Crystal record: Pb2V6CGe7 (P3m1)

This crystal was derived from Sn2Si6CGe7 (P3m1; itself made from SiGe by substitution) by replacing Sn by Pb, then replacing Si by V.

The geometry is from PBEsol (420 eV cutoff) under symmetry constraints. Values from the machine-learned potential MACE-MPA-0 follow a separate relaxation.

Computing times, on virtual CPUs of a shared Intel Xeon (Granite Rapids) server
Method | k-points | One run
PBEsol | 9×9×1 | 1.8 min on 4 CPUs
MACE-MPA-0 | n/a | under 1 s on 1 CPU
One run is the wall time to compute the 16-atom cell from scratch, at fixed geometry with those k-points, plus any analysis of its bands, orbitals and charges, which differs between methods.

An atom moved by 1.5 Å as the cell relaxed, so its bonds may not be those that it was built with. A machine-learned potential finds that this structure, once disturbed, distorts and gains at least 254 meV per atom. The density of states is a broadened average over interpolated bands, and can be 20% or more from the value at the Fermi level itself. The formation energy's elemental references include diamond-cubic C. The spins were started parallel, and another order may lie lower.

The crystal is trigonal (P3m1). Its primitive cell in POSCAR format:
Pb2V6CGe7
1.0
3.7426 0 0
-1.8713 3.2412 0
0 0 24.5732
C V Ge Pb
1 6 7 2
Direct
0.3333 0.6667 0.7257
0.6667 0.3333 0.2054
0.3333 0.6667 0.1546
0.3333 0.6667 0.37
0.6667 0.3333 0.7222
0.3333 0.6667 0.6497
0.3333 0.6667 0.8016
0.6667 0.3333 0.1017
0.3333 0.6667 0.0466
0.6667 0.3333 0.3143
0.3333 0.6667 0.258
0.6667 0.3333 0.6076
0.3333 0.6667 0.5436
0.6667 0.3333 0.8392
0.6667 0.3333 0.4549
0.6667 0.3333 0.9547

Property | PBEsol | MACE-MPA-0
Formation energy (eV/atom) | 0.251 | 0.186
Spin moment per atom (μB) | 0.15 | n/a
Volume per atom (Å³) | 18.63 | 18.26
Density of states within 0.4 eV of E_F (states/eV per atom) | 0.70 | n/a

It has no band gap in PBEsol, and the states at the Fermi level are mainly V d.

At 0 K, MACE-MPA-0 finds a vibration that is very soft or unstable. In PBEsol it is unstable against its elements.